Rb4H3I (Pm-3m)

Rb4H3I was built from RbI (Fm-3m) by replacing 75% of the I by H in an ordered pattern.

Method
We optimised the atoms and lattice with plane-wave r2SCAN in VASP, keeping the symmetry. We then ran the hybrid HSE06 (Quantum ESPRESSO) on the result. For comparison we relaxed it with PBEsol (VASP).

Computing times, on virtual CPUs of a shared Intel Xeon server
Method | k-points | One run
r2SCAN (VASP) | 4×4×4 | not given
PBEsol (VASP) | 4×4×4 | not given
mTASK (VASP) | 4×4×4 | not given
HSE06 (Quantum ESPRESSO) | 2×2×2 | 3.3 min on 2 CPUs
DD-PBE0 (VASP) | 2×2×2 | not given
One run is the wall time to compute the 8-atom cell from scratch, at fixed geometry with those k-points, plus any analysis of its bands, orbitals and charges, which differs between methods. One run of DD-PBE0 (VASP) leaves out the run for its permittivity.

A machine-learned potential finds that this structure, once disturbed, distorts and gains at least 51 meV per atom. Spin-orbit coupling is left out of the properties listed below, though the crystal holds I. The formation energy's elemental references include the I2 molecule.

Structure
The crystal is cubic (Pm-3m). Its primitive cell in extended XYZ format, in Å:
8
Lattice="-6.7411 0 0 0 0 -6.7411 0 -6.7411 0" pbc="T T T"
Rb 0 0 0
Rb 0 -3.371 -3.371
Rb -3.371 -3.371 0
Rb -3.371 0 -3.371
H -3.371 -3.371 -3.371
H -3.371 0 0
H 0 -3.371 0
I 0 0 -3.371

Properties
Property | Method and value
Band gap (eV) | r2SCAN gives 3.24, HSE06 gives 3.69, PBEsol gives 2.70
Formation energy (eV/atom) | r2SCAN gives −0.534, PBEsol gives −0.432
Volume per atom (Å³) | r2SCAN gives 38.29, PBEsol gives 36.72
Bulk modulus (GPa) | PBEsol gives 12
Harmonic-mean electron mass (m_e) | r2SCAN gives 0.552, PBEsol gives 0.521
Harmonic-mean hole mass (m_e) | PBEsol gives 1.72

In r2SCAN the gap is direct in this ordered cell; the valence edge is mainly H s; the conduction edge is mainly Rb d and Rb s. mTASK in the program VASP disagrees on the harmonic-mean hole mass, giving 3.67 m_e. The hybrid DD-PBE0 in the program VASP disagrees on the band gap, giving 5.19 eV.

Stability
At 0 K, PBEsol finds it unstable, with imaginary vibration at the zone centre (down to 35i cm⁻¹).